Relaxed structures: RuPtNiAl3

In RuPtNiAl3, one Pt atom in 4 was replaced by Zn or Pb. All runs used one cell of 24 atoms, in which the atoms and the lattice relaxed.

RuPtNiAl3 (P4mm), relaxed in r2SCAN+SOC:
{"group": "P4mm", "cell": {"a": 3.031, "c": 8.568}, "sites": [["Al", "1b", 0.5, 0.5, 0.1808], ["Al", "1b", 0.5, 0.5, 0.4977], ["Al", "1b", 0.5, 0.5, 0.8211], ["Ni", "1a", 0, 0, 0.3316], ["Pt", "1a", 0, 0, 0.008], ["Ru", "1a", 0, 0, 0.6607]]}

RuPtNiAl3 (P4mm), relaxed in HSE06:
{"group": "P4mm", "cell": {"a": 3.028, "c": 8.554}, "sites": [["Al", "1b", 0.5, 0.5, 0.1809], ["Al", "1b", 0.5, 0.5, 0.4991], ["Al", "1b", 0.5, 0.5, 0.8199], ["Ni", "1a", 0, 0, 0.331], ["Pt", "1a", 0, 0, 0.0082], ["Ru", "1a", 0, 0, 0.6609]]}

Zn substituting for Pt in RuPtNiAl3 (P4mm), 1 in 4, relaxed in r2SCAN:
{"group": "I4mm", "cell": {"a": 6.063, "c": 17.158}, "sites": [["Al", "8c", 0.2464, 0.2464, 0.0899], ["Al", "8c", 0.2487, 0.2487, 0.909], ["Al", "8c", 0.2492, 0.2492, 0.751], ["Ni", "2a", 0, 0, 0.3362], ["Ni", "2a", 0, 0, 0.8335], ["Ni", "4b", 0, 0.5, 0.334], ["Pt", "2a", 0, 0, 0.9957], ["Pt", "4b", 0, 0.5, 0.4956], ["Ru", "2a", 0, 0, 0.1705], ["Ru", "2a", 0, 0, 0.6665], ["Ru", "4b", 0, 0.5, 0.1694], ["Zn", "2a", 0, 0, 0.5002]]}

Zn substituting for Pt in RuPtNiAl3 (P4mm), 1 in 4, relaxed in PBEsol:
{"group": "I4mm", "cell": {"a": 6.054, "c": 17.132}, "sites": [["Al", "8c", 0.2465, 0.2465, 0.0898], ["Al", "8c", 0.249, 0.249, 0.909], ["Al", "8c", 0.2492, 0.2492, 0.751], ["Ni", "2a", 0, 0, 0.3359], ["Ni", "2a", 0, 0, 0.8335], ["Ni", "4b", 0, 0.5, 0.334], ["Pt", "2a", 0, 0, 0.9957], ["Pt", "4b", 0, 0.5, 0.4958], ["Ru", "2a", 0, 0, 0.1705], ["Ru", "2a", 0, 0, 0.6665], ["Ru", "4b", 0, 0.5, 0.1694], ["Zn", "2a", 0, 0, 0.5004]]}

Zn substituting for Pt in RuPtNiAl3 (P4mm), 1 in 4, relaxed in r2SCAN+SOC:
{"group": "I4mm", "cell": {"a": 6.061, "c": 17.152}, "sites": [["Al", "8c", 0.2465, 0.2465, 0.0898], ["Al", "8c", 0.2489, 0.2489, 0.9091], ["Al", "8c", 0.2492, 0.2492, 0.751], ["Ni", "2a", 0, 0, 0.3361], ["Ni", "2a", 0, 0, 0.8335], ["Ni", "4b", 0, 0.5, 0.334], ["Pt", "2a", 0, 0, 0.9956], ["Pt", "4b", 0, 0.5, 0.4956], ["Ru", "2a", 0, 0, 0.1704], ["Ru", "2a", 0, 0, 0.6666], ["Ru", "4b", 0, 0.5, 0.1694], ["Zn", "2a", 0, 0, 0.5003]]}

Zn substituting for Pt in RuPtNiAl3 (P4mm), 1 in 4, relaxed in HSE06:
{"group": "I4mm", "cell": {"a": 6.072, "c": 17.074}, "sites": [["Al", "8c", 0.2454, 0.2454, 0.0906], ["Al", "8c", 0.2474, 0.2474, 0.9088], ["Al", "8c", 0.2489, 0.2489, 0.7502], ["Ni", "2a", 0, 0, 0.3378], ["Ni", "2a", 0, 0, 0.8333], ["Ni", "4b", 0, 0.5, 0.3343], ["Pt", "2a", 0, 0, 0.9959], ["Pt", "4b", 0, 0.5, 0.4953], ["Ru", "2a", 0, 0, 0.171], ["Ru", "2a", 0, 0, 0.6658], ["Ru", "4b", 0, 0.5, 0.1693], ["Zn", "2a", 0, 0, 0.4998]]}

Pb substituting for Pt in RuPtNiAl3 (P4mm), 1 in 4, relaxed in r2SCAN:
{"group": "I4mm", "cell": {"a": 6.073, "c": 17.77}, "sites": [["Al", "8c", 0.2368, 0.2368, 0.9044], ["Al", "8c", 0.2376, 0.2376, 0.0952], ["Al", "8c", 0.2483, 0.2483, 0.751], ["Ni", "2a", 0, 0, 0.332], ["Ni", "2a", 0, 0, 0.8274], ["Ni", "4b", 0, 0.5, 0.3325], ["Pb", "2a", 0, 0, 0.499], ["Pt", "2a", 0, 0, 0.9996], ["Pt", "4b", 0, 0.5, 0.4962], ["Ru", "2a", 0, 0, 0.1746], ["Ru", "2a", 0, 0, 0.6665], ["Ru", "4b", 0, 0.5, 0.1704]]}

Pb substituting for Pt in RuPtNiAl3 (P4mm), 1 in 4, relaxed in PBEsol:
{"group": "I4mm", "cell": {"a": 6.055, "c": 17.786}, "sites": [["Al", "8c", 0.2368, 0.2368, 0.9043], ["Al", "8c", 0.2377, 0.2377, 0.0952], ["Al", "8c", 0.2483, 0.2483, 0.751], ["Ni", "2a", 0, 0, 0.3317], ["Ni", "2a", 0, 0, 0.8268], ["Ni", "4b", 0, 0.5, 0.3324], ["Pb", "2a", 0, 0, 0.499], ["Pt", "2a", 0, 0, 0], ["Pt", "4b", 0, 0.5, 0.4965], ["Ru", "2a", 0, 0, 0.1748], ["Ru", "2a", 0, 0, 0.6665], ["Ru", "4b", 0, 0.5, 0.1706]]}

Pb substituting for Pt in RuPtNiAl3 (P4mm), 1 in 4, relaxed in r2SCAN+SOC:
{"group": "I4mm", "cell": {"a": 6.078, "c": 17.71}, "sites": [["Al", "8c", 0.2371, 0.2371, 0.9047], ["Al", "8c", 0.2375, 0.2375, 0.0949], ["Al", "8c", 0.2484, 0.2484, 0.7511], ["Ni", "2a", 0, 0, 0.3321], ["Ni", "2a", 0, 0, 0.8277], ["Ni", "4b", 0, 0.5, 0.3329], ["Pb", "2a", 0, 0, 0.4992], ["Pt", "2a", 0, 0, 0.9991], ["Pt", "4b", 0, 0.5, 0.4962], ["Ru", "2a", 0, 0, 0.1743], ["Ru", "2a", 0, 0, 0.6664], ["Ru", "4b", 0, 0.5, 0.1703]]}

Pb substituting for Pt in RuPtNiAl3 (P4mm), 1 in 4, relaxed in HSE06:
{"group": "I4mm", "cell": {"a": 6.056, "c": 17.8}, "sites": [["Al", "8c", 0.238, 0.238, 0.0959], ["Al", "8c", 0.2381, 0.2381, 0.9044], ["Al", "8c", 0.2487, 0.2487, 0.7505], ["Ni", "2a", 0, 0, 0.3303], ["Ni", "2a", 0, 0, 0.8281], ["Ni", "4b", 0, 0.5, 0.3327], ["Pb", "2a", 0, 0, 0.4999], ["Pt", "2a", 0, 0, 0.9992], ["Pt", "4b", 0, 0.5, 0.4967], ["Ru", "2a", 0, 0, 0.1735], ["Ru", "2a", 0, 0, 0.6667], ["Ru", "4b", 0, 0.5, 0.1703]]}
